Crystal record: Ir5NiZn6B3 (Cmcm)

The starting structure is that of Ir2Zn2B (Cmcm), with the Ir on one of its sites replaced by Ni.

Method
VASP relaxed the atoms and the lattice in PBE, with PBE PAW potentials (B, Ni_pv, Zn, Ir), a 520 eV cutoff, Gaussian smearing of 0.1 eV and 9×3×9 k-points along the computed cell's own vectors. The spins are collinear and spin–orbit coupling is left out, so no moment has an orbital part. An atom's moment is the part within a sphere round it, so the atoms' moments needn't add up to the cell's.

Computing times, on virtual CPUs of a shared server
Method | k-points | Work | Runs | Total CPU time
PBE (VASP) | 9×3×9 | 1 cell of 30 atoms, relaxed | 3 | 17 h
A total includes any relaxation, mostly from another method's geometry, and further runs for band edges, spin states, other properties or references, whose cells and meshes can differ.

The PBE formation energy is against the pure elements, each relaxed by the same method, and has no fitted corrections. In a test on known compounds, such values lay typically 0.05 eV per atom from measured enthalpies, and over 0.18 in one case of ten. It doesn't show whether the crystal is stable against other compounds.

Structure
The crystal is orthorhombic (Cmcm). Its 30-atom cell in POSCAR format:
Ir5NiZn6B3
1.0
2.8268 0 0
0 0 10.2314
1.4134 -13.2056 0
B Ni Zn Ir
6 2 12 10
Direct
0.8593 0.6085 0.2815
0.1407 0.3915 0.7185
0.1407 0.1085 0.7185
0.8593 0.8915 0.2815
0.042 0.25 0.9159
0.958 0.75 0.0841
0.6688 0.25 0.6625
0.3312 0.75 0.3375
0.9107 0.1199 0.1786
0.0893 0.8801 0.8214
0.0893 0.6199 0.8214
0.9107 0.3801 0.1786
0.7633 0.6155 0.4733
0.2367 0.3845 0.5267
0 0 0
0 0.5 0
0.183 0.75 0.6339
0.8169 0.25 0.3661
0.7633 0.8845 0.4733
0.2367 0.1155 0.5267
0.6702 0.5298 0.6595
0.3298 0.4702 0.3405
0.3298 0.0298 0.3405
0.6702 0.9702 0.6595
0.4813 0.25 0.0374
0.5187 0.75 0.9626
0.423 0.6106 0.154
0.577 0.3894 0.846
0.577 0.1106 0.846
0.423 0.8894 0.154

Spin moments in μB, in the same order of atoms:
PBE: 0.00 0.00 0.00 0.00 0.00 0.00 0.00 0.00 0.00 0.00 0.00 0.00 0.00 0.00 0.00 0.00 0.00 0.00 0.00 0.00 0.00 0.00 0.00 0.00 0.00 0.00 0.00 0.00 0.00 0.00

Results
Net spin moment of the 30-atom cell: PBE gives 0.00 μB
Formation energy: PBE gives −0.263 eV/atom
Volume: PBE gives 12.73 Å³ per atom

In PBE the state given has no atom with a moment of 0.1 μB or more, and no gap or one of under 0.1 eV. Its spins started with sizes of 1.5 μB on Ni. The crystal was first relaxed from a start with parallel spins, and one other pattern of signs was then tried at that geometry. That ended with much the same moments as the first. An order that wasn't tried may lie lower. The relaxation kept the symmetry of the atoms and their starting spins. Any distortions of under 0.02 Å were then averaged out.